Relaxed structures from a DFT study of interstitial Pt in InP (F-43m)

They can include metastable forms and reference structures, such as a clean host or a free molecule. Learned potentials proposed many of the starting structures, and made any amorphous part.

A periodic cell (In27P27Pt, charge +4), relaxed in r2SCAN+rVV10:
55
Lattice="-8.8286 0 8.8286 0 8.8286 8.8286 -8.8286 8.8286 0" pbc="T T T"
In -0.066 0.069 0.043
In -2.892 2.888 0.057
In -5.806 5.829 0.093
In -2.905 0.066 2.878
In -0.045 2.927 2.897
In -5.87 2.979 2.941
In -2.981 5.857 2.943
In -8.792 5.883 2.979
In -5.872 8.796 2.987
P -4.413 4.396 4.433
P -7.335 7.332 4.439
P -10.276 10.273 4.466
In -5.911 0.288 5.86
In -2.952 2.943 5.874
In -8.838 2.98 5.902
In -5.879 5.871 5.899
In -0.282 5.901 5.858
In -8.786 8.797 5.903
In -2.97 8.809 5.913
In -11.681 5.829 5.974
In -5.781 11.673 5.991
P -7.346 4.397 7.362
P -4.408 7.321 7.368
P -10.279 7.363 7.378
P -13.191 10.294 7.417
P -7.352 10.269 7.378
P -10.301 13.18 7.408
In -5.904 2.948 8.824
In -8.834 5.857 8.796
In -2.949 5.885 8.827
In -5.864 8.81 8.805
In -11.734 8.802 8.87
In -8.778 11.749 8.86
P -7.421 7.392 10.239
P -10.292 4.423 10.312
P -13.225 7.362 10.322
P -16.139 10.274 10.328
P -10.3 10.312 10.306
P -4.446 10.278 10.31
P -13.199 13.183 10.306
P -7.356 13.238 10.315
P -10.287 16.131 10.316
In -5.913 5.909 11.5
In -8.839 8.837 11.765
In -11.744 11.752 11.826
P -10.366 7.392 13.18
P -13.224 10.267 13.249
P -7.416 10.361 13.187
P -10.287 13.243 13.245
P -13.236 16.085 13.345
P -16.058 13.212 13.382
Pt -15.215 15.216 14.228
P -10.293 10.279 16.157
P -16.097 16.085 16.2
P -13.18 13.191 16.253

A periodic cell (In27P27Pt, charge +2), relaxed in r2SCAN+rVV10:
55
Lattice="-8.8286 0 8.8286 0 8.8286 8.8286 -8.8286 8.8286 0" pbc="T T T"
In -2.927 2.935 0.041
In -5.866 5.857 0.059
In -2.919 0.112 2.942
In -5.89 2.975 2.949
In -8.824 5.901 2.977
In -2.978 5.87 2.957
In -5.889 8.812 2.974
P -4.421 4.398 4.443
P -7.351 7.347 4.445
P -10.268 10.318 4.466
In -5.904 0.203 5.882
In -2.963 2.939 5.901
In -8.85 2.975 5.907
In -11.739 5.859 5.937
In -5.889 5.878 5.906
In -8.818 8.81 5.913
In -2.982 8.826 5.913
In -0.25 5.967 6.003
In -5.84 11.707 5.961
P -7.357 4.401 7.373
P -4.414 7.328 7.383
P -10.298 7.353 7.38
P -13.216 10.282 7.415
P -7.366 10.28 7.386
P -10.324 13.167 7.428
In -5.901 2.942 8.832
In -8.838 5.872 8.82
In -5.879 8.826 8.817
In -8.852 0.108 8.867
In -11.751 8.802 8.877
In -8.801 11.74 8.886
In -11.767 14.723 8.859
P -10.303 4.425 10.321
P -13.248 7.351 10.327
P -7.39 7.377 10.261
P -10.293 10.279 10.338
P -4.443 10.3 10.311
P -13.204 13.172 10.302
P -7.373 13.248 10.33
P -10.297 16.187 10.326
P -16.165 10.316 10.352
In -5.788 5.977 11.552
In -8.84 2.986 11.779
In -8.821 8.802 11.803
In -11.746 11.745 11.826
P -10.366 7.377 13.232
P -7.401 10.343 13.225
P -13.245 10.281 13.258
P -16.123 13.212 13.341
P -10.3 13.248 13.255
P -13.214 16.144 13.282
Pt -15.276 15.172 14.183
P -10.318 10.3 16.178
P -13.224 13.217 16.232
P -16.181 16.138 16.239

A periodic cell (In27P27Pt, charge +2, atomic moments summing to 1.2 μB), relaxed in r2SCAN+rVV10:
55
Lattice="-8.8286 0 8.8286 0 8.8286 8.8286 -8.8286 8.8286 0" pbc="T T T"
In -0.054 0.061 0.03
In -2.928 2.922 0.043
In -5.846 5.857 0.075
In -2.939 0.06 2.912
In -0.042 2.952 2.924
In -5.887 2.98 2.955
In -8.822 5.894 2.981
In -2.979 5.875 2.956
In -5.891 8.818 2.981
P -4.419 4.409 4.446
P -7.356 7.351 4.443
P -10.296 10.294 4.452
In -5.891 0.24 5.903
In -8.845 2.978 5.913
In -2.949 2.951 5.895
In -5.893 5.885 5.907
In -0.227 5.895 5.902
In -8.82 8.818 5.908
In -2.976 8.824 5.915
In -11.726 5.855 5.956
In -5.837 11.709 5.963
P -7.353 4.407 7.379
P -4.417 7.337 7.38
P -10.295 7.365 7.385
P -13.191 10.311 7.433
P -7.367 10.283 7.384
P -10.309 13.193 7.424
In -5.901 2.949 8.846
In -8.841 5.875 8.817
In -5.883 8.826 8.821
In -11.778 14.723 8.846
In -11.741 8.808 8.887
In -8.797 11.749 8.88
P -10.309 4.43 10.316
P -13.243 7.366 10.333
P -7.4 7.381 10.265
P -16.172 10.293 10.329
P -10.288 10.296 10.34
P -4.449 10.301 10.313
P -13.2 13.192 10.313
P -7.368 13.251 10.33
P -10.302 16.168 10.324
In -5.891 5.895 11.565
In -8.819 8.818 11.805
In -11.749 11.749 11.83
P -10.359 7.382 13.225
P -7.398 10.357 13.229
P -13.243 10.283 13.262
P -16.124 13.202 13.328
P -10.3 13.249 13.262
P -13.215 16.147 13.316
Pt -15.238 15.235 14.214
P -10.314 10.299 16.178
P -13.22 13.218 16.238
P -16.137 16.148 16.237

A periodic cell (In27P27Pt), relaxed in r2SCAN+rVV10:
55
Lattice="-8.8286 0 8.8286 0 8.8286 8.8286 -8.8286 8.8286 0" pbc="T T T"
In -5.874 2.932 2.944
In -8.798 5.879 2.935
In -2.937 5.88 2.942
In -5.885 8.805 2.939
P -4.411 4.408 4.416
P -7.359 7.353 4.426
P -10.299 10.285 4.407
In -8.807 2.931 5.89
In -11.601 5.918 5.917
In -5.884 5.883 5.887
In -8.833 8.836 5.883
In -2.936 8.809 5.89
In -5.919 11.607 5.915
In -11.768 11.762 5.877
P -13.243 10.295 7.35
P -10.299 13.235 7.342
P -7.36 4.418 7.364
P -10.277 7.409 7.417
P -4.422 7.355 7.364
P -7.41 10.283 7.413
In -5.887 2.932 8.808
In -14.699 5.878 8.829
In -8.837 5.877 8.84
In -2.932 5.881 8.802
In -5.879 8.841 8.836
In -11.791 8.868 8.868
In -8.868 11.8 8.869
P -10.296 4.396 10.305
P -13.238 7.346 10.306
P -7.415 7.414 10.277
P -16.167 10.278 10.291
P -10.347 10.348 10.349
P -4.399 10.284 10.307
P -13.243 13.24 10.251
P -7.338 13.232 10.304
P -10.279 16.154 10.285
In -5.916 5.923 11.601
In -17.646 11.741 11.747
In -11.737 17.631 11.742
In -8.867 8.87 11.792
In -11.834 11.837 11.833
P -10.303 7.349 13.244
P -13.242 10.25 13.245
P -7.347 10.295 13.248
P -16.221 13.244 13.218
P -10.248 13.237 13.244
P -13.234 16.212 13.233
Pt -14.158 14.142 14.162
In -8.827 5.883 14.702
In -14.707 17.65 14.708
P -10.286 10.28 16.176
P -13.22 13.236 16.224
P -16.184 16.177 16.19
In -17.645 17.646 17.65
In -11.745 11.744 17.653

A periodic cell (In27P27Pt, charge +1, atomic moments summing to 0.6 μB), relaxed in r2SCAN+rVV10:
55
Lattice="-8.8286 0 8.8286 0 8.8286 8.8286 -8.8286 8.8286 0" pbc="T T T"
In -0.005 0.009 0.007
In -5.904 5.907 0.027
In -2.878 0.016 2.868
In -8.794 5.878 2.94
In -5.895 8.799 2.938
In -5.874 2.942 2.95
In -2.947 5.889 2.952
P -4.412 4.412 4.418
P -7.359 7.347 4.428
P -10.287 10.302 4.409
In -11.563 5.947 5.842
In -5.89 0.012 5.897
In -8.797 2.92 5.897
In -2.945 2.943 5.876
In -5.885 5.88 5.889
In -0.023 5.909 5.908
In -8.839 8.822 5.876
In -2.936 8.802 5.9
In -5.924 11.545 5.9
P -13.234 10.295 7.348
P -10.304 13.229 7.349
P -7.356 4.41 7.362
P -4.424 7.348 7.365
P -10.287 7.393 7.419
P -7.418 10.257 7.423
In -11.734 2.943 8.816
In -5.892 2.921 8.799
In -8.823 5.873 8.83
In -2.937 5.879 8.797
In -5.877 8.819 8.842
In -11.796 8.865 8.867
In -8.863 11.8 8.865
P -13.23 13.211 10.247
P -10.303 4.422 10.302
P -13.239 7.349 10.308
P -7.413 7.394 10.296
P -16.169 10.286 10.297
P -10.331 10.332 10.335
P -4.411 10.303 10.288
P -7.344 13.227 10.308
P -10.282 16.14 10.287
In -5.847 5.939 11.575
In -8.812 2.945 11.722
In -8.865 8.866 11.8
In -11.816 11.806 11.817
P -10.304 7.351 13.246
P -13.232 10.231 13.235
P -7.342 10.293 13.241
P -10.239 13.208 13.232
P -13.233 16.213 13.25
P -16.209 13.236 13.299
Pt -14.167 14.143 14.179
P -10.296 10.288 16.178
P -13.293 13.241 16.205
P -16.198 16.2 16.205

A periodic cell (In27P27Pt, charge +3, atomic moments summing to 0.6 μB), relaxed in r2SCAN+rVV10:
55
Lattice="-8.8286 0 8.8286 0 8.8286 8.8286 -8.8286 8.8286 0" pbc="T T T"
In -0.04 0.08 0.038
In -2.901 2.904 0.048
In -5.826 5.833 0.07
In -2.907 0.08 2.906
In -5.875 2.973 2.939
In -2.974 5.856 2.944
In -8.8 5.886 2.975
In -5.871 8.796 2.977
P -4.412 4.391 4.433
P -7.337 7.335 4.438
P -10.27 10.287 4.462
In -5.909 0.249 5.866
In -2.951 2.938 5.883
In -8.838 2.974 5.902
In -5.878 5.87 5.899
In -0.256 5.922 5.908
In -8.797 8.798 5.904
In -2.968 8.814 5.908
In -11.704 5.836 5.952
In -5.803 11.683 5.97
P -7.345 4.393 7.365
P -4.405 7.322 7.37
P -10.283 7.351 7.375
P -13.199 10.281 7.408
P -7.354 10.27 7.376
P -10.307 13.174 7.41
In -5.896 2.939 8.825
In -8.833 5.857 8.804
In -5.866 8.814 8.806
In -11.768 14.717 8.837
In -11.737 8.795 8.867
In -8.784 11.744 8.863
P -7.403 7.381 10.242
P -10.289 4.414 10.316
P -13.231 7.349 10.318
P -16.145 10.286 10.335
P -10.294 10.295 10.31
P -4.439 10.283 10.307
P -13.198 13.176 10.297
P -7.36 13.238 10.316
P -10.286 16.151 10.318
In -5.864 5.928 11.523
In -8.846 2.949 11.756
In -8.83 8.819 11.772
In -11.741 11.746 11.818
P -10.361 7.381 13.197
P -13.226 10.27 13.247
P -7.408 10.349 13.197
P -10.288 13.239 13.244
P -13.22 16.104 13.306
P -16.083 13.207 13.353
Pt -15.229 15.208 14.21
P -10.297 10.283 16.165
P -13.193 13.193 16.237
P -16.133 16.1 16.214

A periodic cell (In64P64Pt, charge +2), relaxed in r2SCAN+rVV10:
129
Lattice="-11.7714 0 11.7714 0 11.7714 11.7714 -11.7714 11.7714 0" pbc="T T T"
In -2.941 2.945 0.012
In -5.856 5.865 0.031
In -8.797 8.79 0.047
In -5.869 2.941 2.944
In -2.938 5.881 2.947
In -11.761 8.837 2.948
In -14.708 11.77 2.942
In -8.813 5.878 2.951
In -5.885 8.818 2.95
In -8.826 11.767 2.953
In -11.777 14.722 2.958
P -4.408 4.41 4.422
P -7.355 7.352 4.42
P -10.294 10.3 4.419
P -13.238 13.231 4.419
In -5.881 0.087 5.856
In -8.835 2.996 5.862
In -11.773 5.908 5.879
In -5.889 5.882 5.884
In -14.705 8.831 5.893
In -8.824 8.828 5.887
In -2.994 8.831 5.866
In -11.763 11.765 5.892
In -5.9 11.777 5.883
In -14.699 14.719 5.879
In -8.829 14.705 5.892
P -7.359 4.415 7.362
P -10.299 7.362 7.353
P -4.426 7.355 7.357
P -13.235 10.296 7.359
P -7.357 10.302 7.354
P -10.294 13.236 7.359
P -16.175 13.251 7.378
P -13.223 16.196 7.364
In -8.839 0.2 8.81
In -11.794 2.999 8.821
In -5.883 2.959 8.828
In -14.705 5.877 8.841
In -8.83 5.898 8.823
In -2.975 5.864 8.809
In -11.766 8.824 8.83
In -5.895 8.832 8.825
In -14.7 11.759 8.832
In -8.824 11.766 8.83
In -2.996 11.803 8.824
In -11.76 14.703 8.827
In -5.878 14.703 8.847
In -17.608 8.787 8.862
In -0.26 8.897 8.916
In -8.776 17.587 8.881
P -10.295 4.421 10.295
P -13.237 7.352 10.3
P -7.357 7.359 10.295
P -16.168 10.294 10.308
P -10.3 10.299 10.296
P -4.415 10.294 10.296
P -13.244 13.247 10.292
P -7.35 13.229 10.304
P -19.099 13.251 10.338
P -16.188 16.18 10.313
P -10.296 16.156 10.319
P -13.285 19.058 10.347
In -11.789 0.094 11.773
In -8.83 2.97 11.776
In -11.774 5.883 11.767
In -5.885 5.9 11.764
In -14.704 8.815 11.775
In -8.829 8.83 11.759
In -2.957 8.842 11.785
In -17.636 11.742 11.791
In -11.772 11.772 11.755
In -5.881 11.764 11.772
In -14.71 14.706 11.773
In -8.806 14.699 11.779
In -11.742 17.629 11.799
P -13.236 4.411 13.249
P -10.298 7.355 13.23
P -13.253 10.314 13.225
P -7.356 10.292 13.24
P -16.184 13.242 13.244
P -4.408 13.23 13.246
P -10.317 13.258 13.223
P -19.11 16.188 13.237
P -13.246 16.178 13.247
P -16.177 19.122 13.248
P -13.214 22.073 13.219
P -16.172 7.356 13.258
P -19.123 10.297 13.258
P -22.051 13.26 13.253
P -7.349 16.173 13.255
P -10.298 19.115 13.263
In -8.845 5.864 14.681
In -11.789 8.828 14.663
In -5.87 8.838 14.7
In -14.713 11.773 14.714
In -8.832 11.797 14.658
In -17.654 14.711 14.714
In -11.778 14.706 14.719
In -14.706 17.655 14.72
P -10.329 10.335 16.113
P -19.085 19.06 16.148
P -13.254 7.392 16.176
P -16.204 10.316 16.173
P -13.236 13.227 16.193
P -19.134 13.251 16.18
P -7.392 13.259 16.173
P -22.065 16.196 16.201
P -16.18 16.181 16.18
P -10.32 16.203 16.17
P -13.246 19.143 16.176
P -16.202 22.071 16.21
In -8.732 8.909 17.401
In -11.803 5.91 17.618
In -14.708 14.71 17.649
In -11.763 11.756 17.666
In -17.628 17.63 17.686
P -13.319 10.337 19.099
P -16.204 13.261 19.11
P -10.336 13.304 19.094
P -19.111 16.159 19.131
P -13.254 16.206 19.105
P -16.163 19.116 19.13
P -22.023 19.074 19.188
P -19.104 22.03 19.159
Pt -21.194 21.061 20.004
P -13.253 13.262 22.038
P -16.176 16.176 22.079
P -19.099 19.099 22.103
P -22.051 22.02 22.091

A periodic cell (In64P64Pt), relaxed in r2SCAN+rVV10:
129
Lattice="-11.7714 0 11.7714 0 11.7714 11.7714 -11.7714 11.7714 0" pbc="T T T"
In -2.938 2.94 0.004
In -8.826 8.832 0.008
In -2.937 0.006 2.935
In -5.888 2.947 2.945
In -0.005 2.939 2.936
In -8.826 5.89 2.94
In -2.946 5.891 2.945
In -11.772 8.834 2.944
In -5.888 8.83 2.94
In -8.832 11.777 2.946
P -4.415 4.416 4.414
P -7.358 7.36 4.415
P -10.302 10.304 4.417
P -13.245 13.246 4.417
In -8.825 2.941 5.886
In -2.946 2.947 5.886
In -11.764 5.886 5.883
In -5.886 5.888 5.885
In -14.685 8.831 5.877
In -8.829 8.832 5.886
In -11.773 11.775 5.887
In -5.885 11.767 5.884
In -8.83 14.689 5.877
P -16.189 13.24 7.349
P -7.357 4.415 7.356
P -10.301 7.362 7.36
P -4.415 7.36 7.357
P -13.242 10.311 7.365
P -7.361 10.305 7.36
P -10.31 13.246 7.365
P -13.24 16.19 7.351
In -8.829 0.01 8.827
In -11.775 2.948 8.831
In -5.887 2.94 8.824
In -14.688 5.881 8.829
In -8.829 5.888 8.828
In -2.941 5.889 8.825
In -11.772 8.834 8.832
In -5.887 8.832 8.828
In -0.009 8.834 8.824
In -14.711 11.791 8.829
In -8.833 11.775 8.832
In -2.948 11.779 8.831
In -11.788 14.714 8.83
In -5.879 14.69 8.829
In -17.496 8.859 8.856
In -8.859 17.496 8.854
P -10.302 4.419 10.301
P -13.243 7.367 10.309
P -7.36 7.362 10.3
P -10.306 10.307 10.304
P -4.418 10.304 10.3
P -7.366 13.246 10.308
P -19.136 13.257 10.301
P -13.248 13.25 10.309
P -16.185 16.186 10.29
P -13.254 19.139 10.298
P -16.164 10.357 10.352
P -10.354 16.168 10.352
In -11.772 0.003 11.771
In -8.832 2.948 11.773
In -11.773 5.889 11.772
In -5.884 5.886 11.762
In -14.713 8.833 11.786
In -8.833 8.834 11.77
In -2.945 8.835 11.77
In -17.684 11.804 11.799
In -11.776 11.777 11.775
In -5.888 11.775 11.771
In -14.722 14.724 11.777
In -8.831 14.715 11.786
In -11.801 17.689 11.799
P -13.246 4.42 13.244
P -16.189 7.355 13.24
P -10.309 7.368 13.241
P -13.249 10.312 13.248
P -7.366 10.311 13.241
P -22.073 13.245 13.243
P -4.418 13.246 13.244
P -10.31 13.252 13.246
P -19.123 16.185 13.234
P -7.353 16.19 13.239
P -16.181 19.125 13.232
P -13.243 22.073 13.242
P -19.135 10.307 13.255
P -16.191 13.263 13.258
P -13.259 16.194 13.257
P -10.301 19.138 13.253
In -8.831 5.881 14.685
In -11.788 8.833 14.711
In -5.878 8.832 14.684
In -14.723 11.782 14.721
In -8.83 11.792 14.708
In -17.657 14.738 14.733
In -11.779 14.725 14.721
In -14.734 17.66 14.732
P -19.125 19.127 16.133
P -13.241 7.355 16.188
P -16.185 10.295 16.184
P -10.354 10.358 16.16
P -19.122 13.238 16.182
P -7.35 13.24 16.188
P -13.26 13.263 16.189
P -22.052 16.168 16.165
P -16.224 16.228 16.222
P -10.291 16.186 16.184
P -13.234 19.125 16.18
P -16.165 22.052 16.164
In -8.857 8.862 17.494
In -23.53 17.626 17.623
In -17.625 23.527 17.624
In -14.712 8.829 17.658
In -11.801 11.804 17.682
In -14.735 14.738 17.655
In -17.708 17.712 17.704
P -13.257 10.309 19.134
P -16.183 13.239 19.121
P -10.303 13.258 19.135
P -19.123 16.138 19.121
P -13.236 16.185 19.122
P -22.124 19.132 19.111
P -16.136 19.126 19.122
P -19.124 22.119 19.121
Pt -20.049 20.034 20.051
P -13.244 13.246 22.073
P -16.167 16.169 22.051
P -19.115 19.128 22.123
P -22.079 22.08 22.078
In -17.624 17.626 23.529

A periodic cell (In64P64Pt, charge +1, atomic moments summing to 0.6 μB), relaxed in r2SCAN+rVV10:
129
Lattice="-11.7714 0 11.7714 0 11.7714 11.7714 -11.7714 11.7714 0" pbc="T T T"
In -0.015 0.02 0.013
In -2.941 2.943 0.006
In -8.856 8.849 0.032
In -2.935 0.014 2.934
In -0.009 2.943 2.938
In -5.881 2.956 2.935
In -8.825 5.891 2.939
In -2.946 5.886 2.942
In -11.778 8.837 2.947
In -5.891 8.833 2.944
In -8.839 11.776 2.948
P -4.417 4.42 4.416
P -7.358 7.359 4.412
P -10.304 10.301 4.418
P -13.243 13.246 4.42
In -5.829 0.007 5.82
In -8.824 2.945 5.886
In -2.937 2.955 5.88
In -11.758 5.884 5.88
In -5.887 5.891 5.885
In -14.674 8.826 5.867
In -8.829 8.831 5.885
In -2.946 8.833 5.889
In -11.773 11.771 5.886
In -5.886 11.766 5.884
In -8.834 14.678 5.869
P -13.225 16.207 7.344
P -7.355 4.414 7.354
P -10.299 7.359 7.356
P -4.413 7.359 7.356
P -13.243 10.303 7.361
P -7.359 10.302 7.357
P -16.184 13.239 7.351
P -10.309 13.241 7.362
In -8.847 0.03 8.848
In -11.775 2.949 8.833
In -5.886 2.943 8.821
In -14.674 5.872 8.833
In -8.827 5.888 8.825
In -2.939 5.89 8.821
In -11.766 8.832 8.826
In -5.887 8.831 8.826
In -17.454 8.883 8.788
In -14.708 11.78 8.825
In -8.831 11.77 8.828
In -2.949 11.776 8.837
In -11.793 14.706 8.817
In -5.873 14.679 8.833
In -8.863 17.439 8.842
In -0.031 8.848 8.856
P -10.297 4.417 10.297
P -13.235 7.364 10.304
P -7.357 7.359 10.296
P -10.302 10.304 10.299
P -4.418 10.3 10.302
P -13.249 13.245 10.301
P -7.365 13.24 10.307
P -19.131 13.259 10.303
P -16.18 16.183 10.284
P -13.26 19.132 10.31
P -16.168 10.341 10.35
P -10.36 16.148 10.36
In -17.612 5.875 11.745
In -8.834 2.949 11.774
In -11.768 5.883 11.767
In -5.881 5.884 11.754
In -14.698 8.825 11.784
In -8.828 8.831 11.763
In -2.948 8.837 11.777
In -17.685 11.8 11.797
In -11.769 11.777 11.765
In -5.888 11.771 11.77
In -14.72 14.72 11.771
In -8.819 14.705 11.791
In -11.804 17.682 11.802
P -13.245 4.423 13.242
P -16.188 7.364 13.239
P -10.304 7.364 13.233
P -13.242 10.313 13.241
P -7.362 10.303 13.24
P -10.305 13.244 13.248
P -4.422 13.246 13.241
P -22.073 13.251 13.248
P -19.117 16.182 13.229
P -7.347 16.206 13.225
P -16.178 19.117 13.23
P -13.247 22.075 13.246
P -19.136 10.308 13.255
P -16.187 13.256 13.252
P -13.258 16.183 13.257
P -10.312 19.133 13.258
In -8.833 5.871 14.672
In -11.782 8.827 14.696
In -5.869 8.826 14.673
In -14.719 11.778 14.717
In -8.828 11.778 14.705
In -17.657 14.728 14.726
In -11.774 14.719 14.72
In -14.731 17.653 14.729
P -19.106 19.104 16.123
P -13.242 7.367 16.182
P -16.184 10.298 16.182
P -10.349 10.339 16.171
P -19.122 13.234 16.177
P -7.357 13.242 16.178
P -13.253 13.254 16.188
P -22.05 16.172 16.166
P -16.213 16.208 16.213
P -10.288 16.183 16.179
P -13.232 19.117 16.175
P -16.161 22.046 16.159
In -8.796 8.87 17.461
In -11.75 5.877 17.603
In -11.798 11.799 17.685
In -14.727 14.727 17.657
In -17.691 17.684 17.689
P -13.255 10.306 19.135
P -16.18 13.234 19.121
P -10.302 13.258 19.131
P -19.113 16.122 19.11
P -13.23 16.182 19.116
P -16.123 19.104 19.104
P -19.134 22.119 19.136
P -22.103 19.133 19.173
Pt -20.046 20.031 20.057
P -16.17 16.173 22.048
P -13.25 13.252 22.071
P -19.175 19.138 22.1
P -22.091 22.095 22.091

A periodic cell (In64P64Pt, charge +3, atomic moments summing to 0.6 μB), relaxed in r2SCAN+rVV10:
129
Lattice="-11.7714 0 11.7714 0 11.7714 11.7714 -11.7714 11.7714 0" pbc="T T T"
In -2.939 2.943 0.011
In -5.847 5.857 0.037
In -8.78 8.784 0.059
In -2.938 0.008 2.944
In -5.873 2.943 2.945
In -0.004 2.947 2.95
In -2.935 5.876 2.949
In -8.813 5.883 2.951
In -11.761 8.838 2.953
In -5.881 8.816 2.952
In -8.829 11.768 2.953
P -4.411 4.412 4.424
P -7.356 7.358 4.42
P -10.298 10.305 4.42
P -13.238 13.24 4.42
In -5.88 0.074 5.827
In -2.934 2.948 5.88
In -8.837 3.008 5.857
In -11.777 5.914 5.88
In -5.888 5.888 5.884
In -14.704 8.838 5.895
In -8.826 8.832 5.888
In -3.002 8.835 5.859
In -11.764 11.773 5.892
In -5.904 11.78 5.881
In -8.828 14.709 5.895
P -7.364 4.425 7.358
P -10.305 7.368 7.352
P -4.425 7.363 7.357
P -13.238 10.305 7.359
P -7.362 10.308 7.353
P -16.193 13.242 7.372
P -10.296 13.244 7.36
P -13.227 16.203 7.368
In -8.84 0.258 8.812
In -11.802 3.009 8.821
In -5.879 2.976 8.817
In -14.706 5.883 8.842
In -8.835 5.904 8.821
In -2.972 5.877 8.812
In -11.769 8.832 8.829
In -5.9 8.836 8.822
In -0.262 8.857 8.843
In -14.703 11.767 8.828
In -8.826 11.772 8.83
In -3.002 11.802 8.824
In -11.76 14.709 8.828
In -5.877 14.705 8.845
In -17.598 8.786 8.873
In -8.772 17.598 8.881
P -10.3 4.426 10.293
P -13.237 7.358 10.3
P -7.364 7.366 10.293
P -16.167 10.302 10.31
P -10.304 10.308 10.294
P -4.423 10.3 10.295
P -7.353 13.238 10.303
P -19.088 13.273 10.344
P -13.25 13.256 10.29
P -16.189 16.192 10.312
P -10.294 16.167 10.314
P -13.277 19.081 10.349
In -11.823 0.072 11.773
In -8.841 2.977 11.78
In -11.773 5.889 11.768
In -5.895 5.904 11.762
In -14.704 8.816 11.776
In -8.834 8.836 11.755
In -2.969 8.848 11.784
In -17.635 11.745 11.793
In -11.775 11.779 11.751
In -5.885 11.773 11.771
In -14.711 14.716 11.77
In -8.81 14.705 11.779
In -11.738 17.638 11.794
P -13.234 4.412 13.247
P -10.299 7.362 13.231
P -13.259 10.324 13.221
P -7.361 10.299 13.234
P -22.058 13.242 13.236
P -4.411 13.236 13.247
P -16.189 13.254 13.24
P -10.322 13.263 13.223
P -19.117 16.193 13.24
P -13.25 16.193 13.241
P -16.186 19.125 13.243
P -13.227 22.067 13.229
P -16.168 7.356 13.261
P -19.118 10.303 13.263
P -7.351 16.176 13.257
P -10.299 19.122 13.264
In -8.844 5.877 14.685
In -11.798 8.835 14.653
In -5.874 8.846 14.689
In -14.717 11.781 14.71
In -8.833 11.801 14.653
In -17.658 14.717 14.717
In -11.781 14.719 14.712
In -14.711 17.664 14.717
P -10.343 10.346 16.109
P -13.253 7.401 16.175
P -16.207 10.324 16.169
P -13.244 13.244 16.184
P -19.138 13.255 16.178
P -7.4 13.26 16.174
P -22.061 16.201 16.199
P -16.187 16.193 16.179
P -10.326 16.213 16.167
P -19.084 19.082 16.156
P -13.251 19.148 16.176
P -16.198 22.067 16.199
In -8.812 8.864 17.396
In -11.817 5.903 17.606
In -14.715 14.719 17.646
In -11.774 11.773 17.655
In -17.633 17.638 17.689
P -13.319 10.346 19.087
P -16.205 13.263 19.107
P -10.348 13.322 19.083
P -19.113 16.166 19.133
P -13.261 16.212 19.104
P -16.164 19.122 19.13
P -22.011 19.115 19.193
P -19.118 22.021 19.18
Pt -21.153 21.135 20.05
P -13.255 13.259 22.031
P -16.172 16.176 22.078
P -19.088 19.096 22.111
P -22.02 22.015 22.085

A periodic cell (In27P27Pt), relaxed in r2SCAN+rVV10:
55
Lattice="-8.8286 0 8.8286 0 8.8286 8.8286 -8.8286 8.8286 0" pbc="T T T"
In -5.842 2.948 2.946
In -8.801 5.909 2.933
In -11.739 8.83 2.93
Pt -5.384 6.405 3.381
P -4.375 4.387 4.427
P -7.381 7.402 4.399
P -10.267 10.295 4.404
In -11.74 5.905 5.875
In -14.686 8.832 5.874
In -8.791 8.882 5.914
In -11.721 11.77 5.894
In -5.893 5.893 5.994
P -7.378 4.386 7.345
P -10.268 7.369 7.347
P -13.214 10.298 7.348
P -10.264 13.251 7.349
P -4.386 7.37 7.371
P -7.304 10.325 7.365
In -5.867 2.95 8.793
In -14.675 5.912 8.814
In -8.813 5.893 8.813
In -5.854 8.842 8.835
In -11.699 8.888 8.819
In -8.786 11.802 8.825
In -11.746 14.717 8.817
P -10.27 4.376 10.25
P -13.194 7.393 10.232
P -16.214 10.324 10.229
P -7.334 7.353 10.281
P -10.246 10.328 10.307
P -4.382 10.301 10.296
P -13.23 13.242 10.272
P -7.316 13.252 10.295
P -10.281 16.183 10.28
In -11.612 5.878 11.746
In -14.703 9.001 11.717
In -8.813 2.944 11.758
In -5.862 5.891 11.754
In -8.781 8.84 11.759
In -11.74 11.808 11.752
P -10.238 7.372 13.237
P -7.324 10.3 13.233
P -13.207 10.351 13.231
P -16.165 13.242 13.22
P -10.275 13.261 13.225
P -13.218 16.185 13.227
In -11.788 8.808 14.657
In -14.684 11.805 14.704
In -8.833 11.756 14.673
In -17.619 14.72 14.703
P -10.307 10.279 16.135
P -13.212 13.259 16.17
P -16.158 16.186 16.167
In -8.837 8.817 17.607
In -11.767 11.755 17.615

A periodic cell (In27P27Pt), relaxed in r2SCAN+rVV10:
55
Lattice="-8.8286 0 8.8286 0 8.8286 8.8286 -8.8286 8.8286 0" pbc="T T T"
In -8.812 8.827 0.04
In -2.981 5.837 2.937
In -8.801 5.92 2.983
In -11.743 8.84 2.975
In -8.804 11.778 2.975
P -4.461 4.357 4.391
P -7.326 7.372 4.449
P -10.275 10.302 4.441
In -2.97 2.928 5.873
In -5.888 5.849 5.885
In -11.738 5.915 5.934
In -14.708 8.826 5.934
In -8.802 8.847 5.918
In -2.956 8.825 5.945
In -8.809 14.699 5.906
In -8.807 2.954 5.97
P -10.334 13.249 7.327
P -7.324 4.405 7.41
P -4.4 7.298 7.361
P -10.269 7.366 7.401
P -13.242 10.299 7.379
P -7.324 10.321 7.356
In -5.762 8.809 8.833
In -8.825 11.911 8.81
In -11.745 2.952 8.862
In -14.693 5.906 8.853
In -8.79 5.885 8.869
In -11.771 8.843 8.851
In -14.68 11.772 8.878
In -11.756 14.701 8.864
Pt -8.367 9.33 9.579
P -10.274 4.407 10.328
P -7.319 7.318 10.332
P -13.231 7.364 10.324
P -16.163 10.295 10.336
P -4.376 10.301 10.329
P -10.379 10.375 10.296
P -7.344 13.284 10.326
P -10.29 16.178 10.329
P -13.213 13.242 10.353
In -5.957 11.705 11.747
In -14.68 8.844 11.809
In -14.66 14.745 11.826
In -11.732 11.841 11.871
In -8.947 8.828 12.041
P -10.382 7.274 13.318
P -13.206 10.305 13.283
P -7.364 10.299 13.337
P -16.154 13.25 13.264
P -10.241 13.273 13.316
P -13.208 16.206 13.294
In -14.67 11.807 14.742
P -10.292 10.284 16.226
P -13.208 13.259 16.227
P -16.188 16.174 16.212
